Relaxed structures from a DFT study of Ca on Ga's site in GaAs (F-43m)

They can include metastable forms and reference structures, such as a clean host or a free molecule. Learned potentials proposed many of the starting structures, and made any amorphous part.

A periodic cell (As27CaGa26, charge -1), relaxed in r2SCAN with forces of up to 0.16 eV/Å left:
54
Lattice="-8.502 0 8.502 0 8.502 8.502 -8.502 8.502 0" pbc="T T T"
Ga -5.68 2.866 2.847
Ga -2.864 0.009 2.873
As -4.264 4.285 4.272
As -7.101 7.115 4.255
As -9.932 9.94 4.263
Ga -5.627 0.029 5.631
Ga -0.017 5.616 5.621
Ga -8.532 2.826 5.728
Ga -2.845 2.857 5.685
Ga -11.35 5.674 5.694
Ga -5.685 5.712 5.689
Ga -8.518 8.523 5.683
Ga -5.671 11.353 5.696
As -7.085 4.276 7.106
As -9.929 7.103 7.108
As -4.251 7.105 7.117
As -7.093 9.931 7.112
As -12.769 9.951 7.107
As -9.94 12.778 7.116
Ga -11.283 2.796 8.503
Ga -14.098 5.609 8.5
Ga -8.508 5.684 8.527
Ga -11.351 8.526 8.517
Ga -5.667 8.518 8.535
Ga -14.173 11.376 8.549
Ga -8.512 11.356 8.521
Ga -11.4 14.148 8.558
Ca -8.267 16.626 8.556
As -9.928 4.269 9.943
As -12.774 7.111 9.932
As -9.93 9.94 9.946
As -4.25 9.944 9.945
As -7.106 12.789 9.938
As -7.087 7.097 9.951
As -15.518 10.043 10.006
As -12.783 12.749 9.958
As -10.111 15.445 10.099
Ga -11.345 5.7 11.35
Ga -17 11.345 11.345
Ga -8.502 8.521 11.362
Ga -14.164 8.584 11.372
Ga -11.349 11.353 11.376
Ga -14.184 14.178 11.383
Ga -8.56 14.152 11.409
As -15.613 12.714 12.748
As -9.922 7.106 12.779
As -12.734 9.926 12.811
As -7.092 9.95 12.775
As -9.92 12.728 12.824
As -12.737 15.617 12.763
Ga -11.304 8.563 14.234
As -15.287 15.291 15.277
As -9.869 9.912 15.644
As -12.691 12.695 15.629

A periodic cell (As64CaGa63, net moment 1 μB), relaxed in r2SCAN:
128
Lattice="-11.336 0 11.336 0 11.336 11.336 -11.336 11.336 0" pbc="T T T"
Ga -5.634 5.632 0.009
Ga -5.672 2.843 2.834
Ga -8.507 5.683 2.831
Ga -2.909 0.052 2.912
Ga -11.356 8.455 2.911
As -4.251 4.255 4.253
As -7.087 7.091 4.252
As -9.919 9.927 4.253
As -12.744 12.769 4.263
Ga -11.339 16.971 5.641
Ga -5.665 0.019 5.67
Ga -8.503 2.843 5.666
Ga -2.832 2.843 5.674
Ga -11.329 5.635 5.701
Ga -5.668 5.673 5.67
Ga -14.167 8.494 5.683
Ga -8.511 8.504 5.67
Ga -11.341 11.333 5.673
Ga -5.661 11.32 5.675
Ga -8.495 14.159 5.67
As -7.085 4.256 7.087
As -9.918 7.08 7.092
As -4.249 7.091 7.089
As -12.752 9.915 7.095
As -7.087 9.911 7.091
As -15.585 12.761 7.089
As -9.919 12.751 7.091
As -12.755 15.59 7.092
Ga -8.424 0.055 8.426
Ga -5.663 2.844 8.506
Ga -14.162 5.654 8.511
Ga -8.509 5.662 8.511
Ga -2.83 5.681 8.507
Ga -16.991 8.495 8.506
Ga -11.336 8.493 8.509
Ga -5.67 8.501 8.512
Ga -14.171 11.339 8.503
Ga -8.502 11.334 8.506
Ga -11.336 14.172 8.504
Ga -5.659 14.156 8.504
As -9.917 4.234 9.921
As -12.748 7.073 9.926
As -7.089 7.078 9.923
As -15.58 9.915 9.921
As -9.919 9.916 9.923
As -4.25 9.922 9.921
As -7.085 12.749 9.924
As -18.411 12.77 9.931
As -12.751 12.754 9.921
As -15.58 15.59 9.919
As -9.915 15.591 9.919
As -12.748 18.441 9.928
Ga -11.333 5.647 11.341
Ga -19.759 8.449 11.324
Ga -14.164 8.494 11.338
Ga -8.505 8.494 11.339
Ga -17 11.334 11.333
Ga -11.335 11.334 11.338
Ga -5.669 11.33 11.344
Ga -14.169 14.172 11.338
Ga -8.5 14.171 11.338
Ga -17.029 16.974 11.335
Ga -11.336 17.009 11.337
Ca -11.303 22.265 11.339
Ga -2.909 8.454 11.357
Ga -19.844 14.17 11.373
As -4.261 12.768 12.748
As -9.928 18.441 12.748
As -12.752 4.234 12.757
As -15.58 7.081 12.755
As -9.918 7.073 12.755
As -18.42 9.928 12.756
As -12.75 9.916 12.754
As -7.09 9.914 12.757
As -21.213 12.794 12.796
As -15.583 12.751 12.755
As -9.918 12.754 12.755
As -18.418 15.576 12.761
As -12.754 15.591 12.758
As -7.091 15.591 12.758
As -15.639 18.363 12.764
As -13.043 21.031 13.043
Ga -14.163 5.661 14.165
Ga -17.003 8.503 14.163
Ga -11.334 8.494 14.168
Ga -5.677 8.496 14.173
Ga -14.167 11.334 14.172
Ga -8.499 11.339 14.173
Ga -19.83 11.387 14.181
Ga -22.639 14.167 14.165
Ga -17.004 14.16 14.178
Ga -11.335 14.172 14.173
Ga -19.838 16.994 14.172
Ga -14.176 16.995 14.184
As -12.75 7.078 15.583
As -15.582 9.91 15.586
As -9.916 9.914 15.584
As -18.397 12.741 15.613
As -12.749 12.75 15.588
As -7.085 12.76 15.588
As -21.249 15.573 15.589
As -15.586 15.57 15.597
As -9.915 15.591 15.583
As -18.419 18.406 15.589
As -12.756 18.361 15.647
As -15.618 21.242 15.625
Ga -14.161 8.5 17.002
Ga -8.501 8.496 16.995
Ga -11.329 11.33 17.004
Ga -14.17 14.156 17.014
Ga -17 16.994 17.009
As -12.753 9.922 18.423
As -15.596 12.736 18.413
As -9.926 12.769 18.412
As -18.413 15.569 18.424
As -12.752 15.572 18.429
As -21.245 18.359 18.367
As -15.581 18.405 18.429
As -18.383 21.242 18.389
Ga -11.322 8.445 19.759
Ga -14.164 11.38 19.846
Ga -19.826 16.995 19.833
Ga -11.368 14.161 19.854
As -20.946 21.005 20.944
As -12.771 12.774 21.239
As -15.578 15.57 21.257
As -18.36 18.359 21.254
Ga -14.155 14.16 22.645

A periodic cell (As27CaGa26, net moment 1 μB), relaxed in r2SCAN with forces of up to 0.10 eV/Å left:
54
Lattice="-8.502 0 8.502 0 8.502 8.502 -8.502 8.502 0" pbc="T T T"
Ga -5.581 5.621 0.063
Ga -2.847 2.87 0.162
Ga -8.501 5.727 2.781
Ga -5.657 2.837 2.884
Ga -11.296 8.468 2.874
As -7.068 7.102 4.222
As -4.224 4.258 4.28
As -9.894 9.928 4.261
Ga -8.483 2.966 5.612
Ga -2.945 8.511 5.592
Ga -11.29 5.667 5.679
Ga -5.661 5.695 5.663
Ga -14.093 8.499 5.684
Ga -8.478 8.503 5.661
Ga -11.299 11.347 5.694
Ga -5.654 11.318 5.674
As -7.052 4.271 7.104
As -9.887 7.092 7.094
As -4.229 7.078 7.109
As -12.72 9.935 7.113
As -7.065 9.908 7.101
As -9.89 12.768 7.121
Ga -8.48 5.682 8.516
Ga -11.307 8.504 8.514
Ga -5.643 8.508 8.521
Ga -8.468 11.34 8.516
Ga -14.179 11.319 8.55
Ga -11.331 14.159 8.574
As -15.662 9.903 9.81
As -12.724 7.1 9.941
As -7.065 7.095 9.944
As -9.889 9.922 9.935
As -12.765 12.735 9.928
As -7.053 12.75 9.94
As -9.956 15.591 9.936
As -9.872 4.282 9.984
As -4.243 9.891 9.997
Ga -14.248 8.557 11.238
Ga -16.944 11.291 11.317
Ga -11.322 11.345 11.339
Ga -11.314 5.697 11.381
Ga -8.477 8.519 11.363
Ga -14.151 14.17 11.352
As -12.821 9.915 12.666
As -15.561 12.711 12.73
As -9.883 12.822 12.68
As -9.876 7.104 12.808
As -7.071 9.912 12.817
As -12.715 15.576 12.768
Ga -16.949 14.115 14.164
As -10.386 10.405 15.185
As -15.335 15.374 15.473
As -12.692 12.705 15.6
Ca -8.767 8.55 16.438

A periodic cell (As27CaGa26, charge +1), relaxed in HSE06:
54
Lattice="-8.502 0 8.502 0 8.502 8.502 -8.502 8.502 0" pbc="T T T"
Ga -5.739 3.052 2.793
Ga -2.905 0.48 2.888
Ga -8.59 5.659 3.06
As -4.257 4.358 4.247
As -7.096 7.148 4.279
As -9.869 10.092 4.367
Ga -5.477 0.231 5.474
Ga -2.801 3.057 5.73
Ga -11.266 5.591 5.709
Ga -5.707 5.696 5.694
Ga -8.517 8.53 5.705
As -7.092 4.217 7.084
As -9.908 7.08 7.091
As -4.291 7.149 7.083
As -12.659 10.002 7.066
As -7.113 9.994 7.097
As -9.862 12.996 7.175
Ga -14.038 5.719 8.414
Ga -8.506 5.633 8.496
Ga -11.308 8.521 8.486
Ga -5.721 8.53 8.499
Ga -14.303 11.179 8.489
Ga -8.523 11.419 8.509
Ga -3.072 5.663 8.581
Ca -8.608 15.932 8.602
As -15.761 9.716 9.784
As -9.923 4.239 9.915
As -12.738 7.143 9.912
As -7.098 7.08 9.898
As -9.909 9.962 9.902
As -4.381 10.091 9.853
As -12.868 12.583 9.891
As -7.182 12.988 9.855
As -10.588 15.355 10.582
Ga -16.954 11.276 11.229
Ga -5.715 5.592 11.254
Ga -11.313 5.715 11.306
Ga -8.493 8.521 11.299
Ga -14.219 8.583 11.286
Ga -11.357 11.309 11.352
As -12.588 15.435 12.58
As -9.92 7.146 12.73
As -7.071 9.997 12.655
As -15.592 12.682 12.686
As -12.764 9.886 12.757
As -9.897 12.585 12.863
Ga -8.417 5.723 14.024
Ga -14.158 11.336 14.147
Ga -11.294 8.585 14.213
Ga -8.497 11.179 14.295
As -15.169 15.529 15.161
As -12.697 12.68 15.584
As -9.788 9.716 15.754
Ga -11.236 11.274 16.944

A periodic cell (As27CaGa26, net moment 1 μB), relaxed in HSE06:
54
Lattice="-8.502 0 8.502 0 8.502 8.502 -8.502 8.502 0" pbc="T T T"
Ga -5.693 2.932 2.813
Ga -2.905 0.195 2.891
Ga -8.516 5.619 2.969
As -4.253 4.313 4.241
As -7.087 7.129 4.253
As -9.899 10.003 4.282
Ga -5.589 0.133 5.58
Ga -2.824 2.934 5.68
Ga -11.32 5.676 5.671
Ga -5.691 5.689 5.675
Ga -8.514 8.527 5.674
As -7.095 4.247 7.083
As -9.915 7.104 7.086
As -4.269 7.129 7.073
As -12.724 9.983 7.083
As -7.095 9.961 7.082
As -9.888 12.859 7.1
Ga -14.075 5.673 8.448
Ga -5.751 2.772 8.516
Ga -2.977 5.625 8.5
Ga -8.507 5.668 8.496
Ga -11.332 8.53 8.488
Ga -5.689 8.527 8.5
Ga -8.51 11.38 8.496
Ca -8.59 16.264 8.625
As -15.681 9.847 9.844
As -9.923 4.26 9.913
As -12.755 7.13 9.911
As -7.095 7.103 9.906
As -9.915 9.952 9.906
As -4.297 10.002 9.886
As -12.835 12.676 9.91
As -7.113 12.857 9.879
As -10.395 15.259 10.384
Ga -8.466 2.814 11.268
Ga -11.326 5.71 11.313
Ga -5.679 5.678 11.308
Ga -8.498 8.529 11.32
Ga -14.2 8.59 11.301
Ga -11.348 11.342 11.34
As -9.923 7.131 12.743
As -7.093 9.981 12.716
As -15.581 12.719 12.69
As -12.738 15.598 12.731
As -12.755 9.918 12.753
As -9.918 12.672 12.834
Ga -8.459 5.677 14.062
Ga -11.306 8.587 14.197
Ga -14.163 11.353 14.152
Ga -8.53 11.263 14.252
As -15.298 15.458 15.285
As -12.697 12.714 15.575
As -9.843 9.826 15.688
Ga -11.273 11.307 16.958

A periodic cell (As27CaGa26, charge -1), relaxed in HSE06:
54
Lattice="-8.502 0 8.502 0 8.502 8.502 -8.502 8.502 0" pbc="T T T"
Ga -5.675 2.861 2.827
Ga -2.872 0.012 2.864
As -4.255 4.284 4.247
As -7.091 7.108 4.232
As -9.924 9.943 4.242
Ga -5.637 0.011 5.63
Ga -2.836 2.859 5.665
Ga -11.337 5.671 5.668
Ga -5.678 5.701 5.668
Ga -8.509 8.519 5.657
As -7.084 4.264 7.079
As -9.92 7.101 7.083
As -4.24 7.106 7.081
As -12.761 9.943 7.079
As -7.087 9.932 7.085
As -9.918 12.783 7.083
Ga -5.678 2.849 8.518
Ga -2.894 5.634 8.517
Ga -8.503 5.676 8.501
Ga -11.346 8.519 8.495
Ga -5.661 8.516 8.505
Ga -8.505 11.356 8.499
Ca -8.454 16.724 8.554
As -9.926 4.266 9.92
As -12.771 7.109 9.915
As -7.085 7.099 9.919
As -9.918 9.93 9.918
As -4.248 9.944 9.918
As -12.781 12.73 9.916
As -7.092 12.787 9.912
As -15.528 10.024 9.976
As -10.14 15.396 10.122
Ga -8.486 2.849 11.324
Ga -11.336 5.701 11.327
Ga -5.666 5.675 11.336
Ga -8.498 8.516 11.344
Ga -14.168 8.573 11.338
Ga -11.338 11.347 11.342
Ga -8.537 14.137 11.391
As -15.59 12.731 12.723
As -9.922 7.106 12.763
As -12.741 9.926 12.763
As -7.085 9.944 12.757
As -9.912 12.722 12.795
As -12.751 15.608 12.754
Ga -8.484 5.636 14.109
Ga -11.319 8.568 14.186
Ga -14.164 11.347 14.165
Ga -8.529 11.327 14.198
As -15.385 15.399 15.37
As -9.933 9.964 15.577
As -12.714 12.721 15.594
Ga -11.31 11.329 16.978
Ga -14.115 14.137 16.972

A periodic cell (As27CaGa26, charge +1), relaxed in DD-RSH-CAM:
54
Lattice="-8.502 0 8.502 0 8.502 8.502 -8.502 8.502 0" pbc="T T T"
Ga -5.745 3.064 2.787
Ga -2.913 0.488 2.895
Ga -8.594 5.66 3.065
As -4.256 4.358 4.247
As -7.095 7.15 4.279
As -9.868 10.097 4.373
Ga -5.462 0.238 5.46
Ga -2.794 3.07 5.736
Ga -11.268 5.594 5.709
Ga -5.707 5.697 5.694
Ga -8.517 8.53 5.706
As -7.092 4.215 7.084
As -9.907 7.08 7.092
As -4.292 7.152 7.082
As -12.654 10.007 7.066
As -7.114 9.998 7.097
As -9.857 13.012 7.181
Ga -14.034 5.723 8.412
Ga -8.506 5.63 8.497
Ga -11.306 8.522 8.486
Ga -5.724 8.531 8.499
Ga -14.312 11.167 8.487
Ga -8.523 11.424 8.509
Ga -3.078 5.665 8.585
Ca -8.607 15.896 8.601
As -15.781 9.693 9.766
As -7.188 13.004 9.85
As -9.924 4.236 9.916
As -12.737 7.146 9.913
As -7.099 7.08 9.897
As -9.908 9.965 9.902
As -4.388 10.097 9.85
As -12.875 12.575 9.891
As -10.588 15.359 10.583
Ga -16.954 11.267 11.223
Ga -5.715 5.595 11.255
Ga -11.314 5.716 11.306
Ga -8.492 8.522 11.297
Ga -14.224 8.585 11.281
Ga -11.358 11.31 11.354
As -7.07 10.002 12.65
As -12.589 15.44 12.581
As -9.921 7.149 12.729
As -15.592 12.677 12.682
As -12.764 9.883 12.758
As -9.897 12.578 12.87
Ga -8.415 5.727 14.02
Ga -14.158 11.336 14.147
Ga -11.289 8.587 14.219
Ga -8.495 11.166 14.303
As -15.162 15.537 15.154
As -12.694 12.676 15.585
As -9.77 9.693 15.774
Ga -11.229 11.265 16.944

A periodic cell (As27CaGa26, net moment 1 μB), relaxed in DD-RSH-CAM:
54
Lattice="-8.502 0 8.502 0 8.502 8.502 -8.502 8.502 0" pbc="T T T"
Ga -5.697 2.939 2.809
Ga -2.904 0.203 2.889
Ga -8.516 5.619 2.973
As -4.253 4.313 4.241
As -7.084 7.133 4.25
As -9.895 10.008 4.285
Ga -5.589 0.143 5.58
Ga -2.819 2.94 5.683
Ga -11.321 5.677 5.668
Ga -5.691 5.691 5.674
Ga -8.514 8.527 5.674
As -7.094 4.247 7.082
As -9.916 7.103 7.086
As -4.267 7.133 7.069
As -12.72 9.988 7.085
As -7.095 9.961 7.081
As -9.884 12.867 7.104
Ga -14.072 5.675 8.448
Ga -5.76 2.763 8.517
Ga -2.98 5.626 8.499
Ga -8.507 5.666 8.496
Ga -11.332 8.529 8.489
Ga -5.689 8.526 8.499
Ga -8.51 11.38 8.496
Ca -8.593 16.239 8.628
As -15.702 9.827 9.825
As -9.924 4.259 9.913
As -12.757 7.134 9.914
As -7.095 7.102 9.906
As -9.916 9.953 9.907
As -4.301 10.008 9.882
As -12.84 12.672 9.907
As -7.117 12.866 9.874
As -10.401 15.254 10.39
Ga -8.464 2.809 11.261
Ga -11.326 5.711 11.313
Ga -5.675 5.68 11.309
Ga -8.499 8.529 11.32
Ga -14.206 8.596 11.294
Ga -11.348 11.344 11.341
As -9.927 7.135 12.744
As -7.096 9.986 12.712
As -15.582 12.718 12.686
As -12.738 15.607 12.731
As -12.754 9.915 12.752
As -9.915 12.667 12.839
Ga -8.46 5.679 14.059
Ga -11.299 8.594 14.204
Ga -14.162 11.353 14.152
Ga -8.531 11.253 14.262
As -15.297 15.462 15.284
As -12.693 12.712 15.575
As -9.823 9.805 15.71
Ga -11.265 11.301 16.955

A periodic cell (As27CaGa26, charge -1), relaxed in DD-RSH-CAM:
54
Lattice="-8.502 0 8.502 0 8.502 8.502 -8.502 8.502 0" pbc="T T T"
Ga -5.676 2.863 2.826
Ga -2.871 0.018 2.862
As -4.255 4.284 4.247
As -7.09 7.11 4.231
As -9.923 9.945 4.242
Ga -5.639 0.017 5.632
Ga -2.835 2.861 5.665
Ga -11.338 5.671 5.667
Ga -5.677 5.702 5.667
Ga -8.509 8.519 5.657
As -7.084 4.267 7.077
As -9.92 7.1 7.083
As -4.24 7.108 7.079
As -12.759 9.945 7.08
As -7.086 9.932 7.085
As -9.917 12.784 7.084
Ga -5.682 2.846 8.515
Ga -2.895 5.635 8.513
Ga -8.503 5.676 8.501
Ga -11.346 8.519 8.495
Ga -5.661 8.516 8.504
Ga -8.505 11.355 8.499
Ca -8.453 16.713 8.555
As -9.927 4.268 9.92
As -12.772 7.111 9.915
As -7.084 7.099 9.92
As -9.918 9.931 9.918
As -4.25 9.947 9.917
As -12.782 12.729 9.914
As -7.094 12.79 9.911
As -15.538 10.015 9.966
As -10.14 15.397 10.122
Ga -8.488 2.847 11.319
Ga -11.337 5.702 11.327
Ga -5.665 5.674 11.338
Ga -8.498 8.516 11.344
Ga -14.17 8.575 11.335
Ga -11.338 11.348 11.343
Ga -8.535 14.137 11.392
As -15.592 12.73 12.721
As -9.923 7.108 12.763
As -12.741 9.924 12.764
As -7.086 9.947 12.756
As -9.91 12.72 12.797
As -12.751 15.613 12.754
Ga -8.487 5.637 14.108
Ga -11.315 8.569 14.19
Ga -14.164 11.348 14.165
Ga -8.527 11.322 14.204
As -15.386 15.4 15.37
As -9.92 9.952 15.589
As -12.711 12.719 15.596
Ga -11.305 11.325 16.98
Ga -14.114 14.137 16.974
